Tetragonal Hf5ZrRh4 from first principles

This crystal was built from Hf5TiRh4 (P4/mmm) by replacing Ti by Zr.

How was it computed?
r2SCAN: meta-GGA DFT (VASP), gave the structure
PBEsol: plane-wave DFT (VASP), relaxed for itself
PET-OMat-S: machine-learned potential, relaxed for itself

Computing times, on virtual CPUs of a shared Intel Xeon server
Method | k-points | One run
r2SCAN (VASP) | 10×10×2 | not given
r2SCAN (GPAW) | 10×10×2 | 3.9 min on 8 CPUs
PBEsol (VASP) | 10×10×2 | not given
r2SCAN-L (VASP) | 10×10×2 | not given
rSCAN (VASP) | 10×10×2 | not given
PET-OMat-S | n/a | under 1 s on 1 CPU
One run is the wall time to compute the 10-atom cell from scratch, at fixed geometry with those k-points, plus any analysis of its bands, orbitals and charges, which differs between methods.

The density of states is a broadened average over interpolated bands, and can be 20% or more from the value at the Fermi level itself.

Where are the atoms?
Tetragonal, P4/mmm (No. 123), with a = 3.290 Å, c = 16.744 Å
Zr 1d (1/2, 1/2, 1/2)
Rh 2h (1/2, 1/2, 0.0935), 2h (1/2, 1/2, 0.2796)
Hf 1a (0, 0, 0), 2g (0, 0, 0.1891), 2g (0, 0, 0.3780)

What is known of its stability?
At 0 K, PET-OMat-S finds no imaginary vibration in a supercell of 40 atoms.

What does the calculation predict?
Property | Method and value
Formation energy (eV/atom) | r2SCAN gives −0.745, PBEsol gives −0.699, PET-OMat-S gives −0.694
Volume per atom (Å³) | r2SCAN gives 18.12, PBEsol gives 17.70, PET-OMat-S gives 18.43
Bulk modulus (GPa) | PET-OMat-S gives 149
Density of states at E_F (states/eV per atom) | r2SCAN gives 0.73, PBEsol gives 0.74

It has no band gap in r2SCAN, and the states at the Fermi level are mainly Hf d and Rh d.